Relaxed structures: Mn5Co2

Films of Mn5Co2 were cut with (001), (100) or (110) faces. Each has the bulk's composition, and bare surfaces. Indices refer to the conventional cell of the ordered crystal (C2/c). On the hexagonal axes of the simpler crystal in which Mn and Co aren't told apart, (001) is of the type {11-23}, (100) is of the type {11-24} and (110) is of the type {31-42}. The in-plane lattice was held at the bulk's, and all atoms relaxed.

Mn5Co2 (C2/c), relaxed in r2SCAN:
{"group": "C2/c", "cell": {"a": 10.736, "b": 4.275, "c": 6.246, "beta": 94.12}, "sites": [["Co", "8f", 0.0712, 0.3388, 0.6081], ["Mn", "4e", 0, 0.1605, 0.25], ["Mn", "8f", 0.1399, 0.1612, 0.9598], ["Mn", "8f", 0.2188, 0.3405, 0.3278]]}

The (001) surface of Mn5Co2 (C2/c), 12.4 Å film, spin-polarized, relaxed in PBEsol (doubtful):
28
Lattice="5.7587 -0.0004 0 -1.5758 3.9585 0 0 0 24.9557" pbc="T T F"
Mn 2.721 2.691 6.492
Co -0.55 2.791 6.991
Mn 2.761 0.396 7.361
Mn 5.219 0.555 7.782
Mn 1.275 2.044 8.317
Co 3.624 2.203 8.702
Mn -0.345 3.696 9.108
Mn 2.068 3.874 9.563
Co -0.296 1.431 10.053
Mn 2.043 1.573 10.461
Mn 3.893 3.097 10.926
Mn 0.539 3.259 11.396
Co 3.912 0.807 11.802
Mn 0.5 0.947 12.236
Mn 2.372 2.489 12.72
Co -1.04 2.629 13.153
Mn 2.332 0.177 13.56
Mn 4.738 0.339 14.03
Mn 0.829 1.863 14.495
Co 3.167 2.005 14.902
Mn -0.773 3.52 15.393
Mn 1.641 3.698 15.847
Co 5.006 1.233 16.254
Mn 1.597 1.392 16.639
Mn 3.411 2.88 17.174
Mn 0.111 3.04 17.595
Co 3.421 0.645 17.964
Mn 0.151 0.745 18.464

The (100) surface of Mn5Co2 (C2/c), 10.7 Å film, spin-polarized, relaxed in PBEsol (doubtful):
28
Lattice="4.2606 0 0 0 6.2405 0 0 0 22.9778" pbc="T T F"
Mn 0.637 0.83 6.428
Mn 3.624 3.951 6.428
Mn 1.467 3.06 7.301
Mn 2.794 6.181 7.301
Co 3.566 2.109 8.03
Co 0.695 5.229 8.03
Mn 1.421 1.186 8.859
Mn 2.84 4.307 8.859
Co 3.578 0.225 9.589
Co 0.683 3.345 9.589
Mn 2.838 2.349 10.294
Mn 1.423 5.47 10.294
Mn 0.716 1.458 11.137
Mn 3.545 4.578 11.137
Mn 2.846 0.452 11.841
Mn 1.415 3.573 11.841
Mn 3.553 2.681 12.684
Mn 0.707 5.801 12.684
Co 1.447 1.686 13.389
Co 2.813 4.806 13.389
Mn 3.551 0.724 14.119
Mn 0.71 3.844 14.119
Co 2.825 2.921 14.947
Co 1.435 6.042 14.947
Mn 0.664 1.97 15.677
Mn 3.597 5.09 15.677
Mn 2.767 1.08 16.549
Mn 1.494 4.2 16.549

The (110) surface of Mn5Co2 (C2/c), 7.9 Å film, spin-polarized, relaxed in PBEsol (doubtful):
28
Lattice="6.2405 -0.0004 0 -0.4037 5.7445 0 0 0 20.4749" pbc="T T F"
Mn 5.177 1.555 6.494
Co 5.227 4.056 6.663
Mn 3.157 3.018 7.019
Co 3.35 5.428 7.243
Mn 1.187 4.356 7.57
Mn 1.834 1.133 7.75
Mn 5.949 0.042 8.193
Mn -0.078 2.516 8.358
Mn 4.007 1.47 8.745
Mn 4.25 3.883 8.88
Co 2.092 2.913 9.315
Mn 2.328 5.292 9.424
Co 0.202 4.335 9.885
Mn 0.871 0.953 10.07
Mn 4.966 0.053 10.405
Co 5.231 2.416 10.59
Mn 3.105 1.459 11.05
Co 3.342 3.837 11.159
Mn 1.183 2.868 11.595
Mn 1.427 5.281 11.73
Mn 5.511 4.234 12.117
Mn 6.128 0.964 12.282
Mn 3.6 5.617 12.725
Mn 4.247 2.395 12.905
Co 2.083 1.322 13.232
Mn 2.276 3.733 13.456
Co 0.206 2.694 13.812
Mn 0.257 5.195 13.981
